Trigonal Mg2Cd2ZnSe5 from first principles

The starting structure is that of CdSe (Fm-3m), with 2/5 of the Cd replaced by Mg and 1/5 of the Cd replaced by Zn in one ordered arrangement.

Structure relaxed by r2SCAN in the program VASP. Also run on that structure: the hybrid HSE06 (VASP). Relaxed separately: PBEsol (VASP) and the machine-learned potential MACE-MPA-0.

Computing times, on virtual CPUs of a shared Intel Xeon server
Method | k-points | One run
r2SCAN (VASP) | 7×7×7 | 3.5 min on 4 CPUs
PBEsol (VASP) | 7×7×7 | 2.9 min on 1 CPU
SCAN+rVV10 (VASP) | 7×7×7 | 10 min on 2 CPUs
r2SCANh (VASP) | 4×4×4 | 6.5 min on 16 CPUs
HSE06 (VASP) | 4×4×4 | 13 min on 16 CPUs
MACE-MPA-0 | n/a | under 1 s on 1 CPU
One run is the wall time to compute the 10-atom cell from scratch, at fixed geometry with those k-points, plus any analysis of its bands, orbitals and charges, which differs between methods.

A machine-learned potential finds that this structure, once disturbed, distorts and gains at least 30 meV per atom.

The crystal is trigonal (R3m). Its primitive cell in extended XYZ format, in Å:
10
Lattice="-3.9093 0 0 1.9546 -3.3855 0 1.9546 1.1285 15.9955" pbc="T T T"
Mg 0 0 9.679
Mg -1.955 -1.129 3.186
Zn 1.955 -1.129 12.749
Se 0 0 14.217
Se 0 -2.257 11.264
Se 1.955 -1.129 8.135
Se 0 0 4.74
Se 0 -2.257 1.638
Cd 0 -2.257 15.932
Cd 0 -2.257 6.435

Mg has 6 Se at 2.73 to 2.76 Å; Zn has 6 Se at 2.69 to 2.70 Å; Cd has 6 Se at 2.82 to 2.83 Å.

At 0 K, MACE-MPA-0 finds no imaginary vibration in a supercell of 40 atoms.

Property | Method and value
Band gap (eV) | r2SCAN gives 0.68, HSE06 gives 1.03, PBEsol gives 0.13
Formation energy (eV/atom) | r2SCAN gives −0.927, PBEsol gives −0.751, MACE-MPA-0 gives −0.756
Volume per atom (Å³) | r2SCAN gives 21.17, PBEsol gives 20.75, MACE-MPA-0 gives 21.70
Bulk modulus (GPa) | MACE-MPA-0 gives 62
Harmonic-mean electron mass (m_e) | r2SCAN gives 0.226

In r2SCAN the gap is indirect; the valence edge is mainly Se p; the conduction edge is mainly Cd s and Zn s.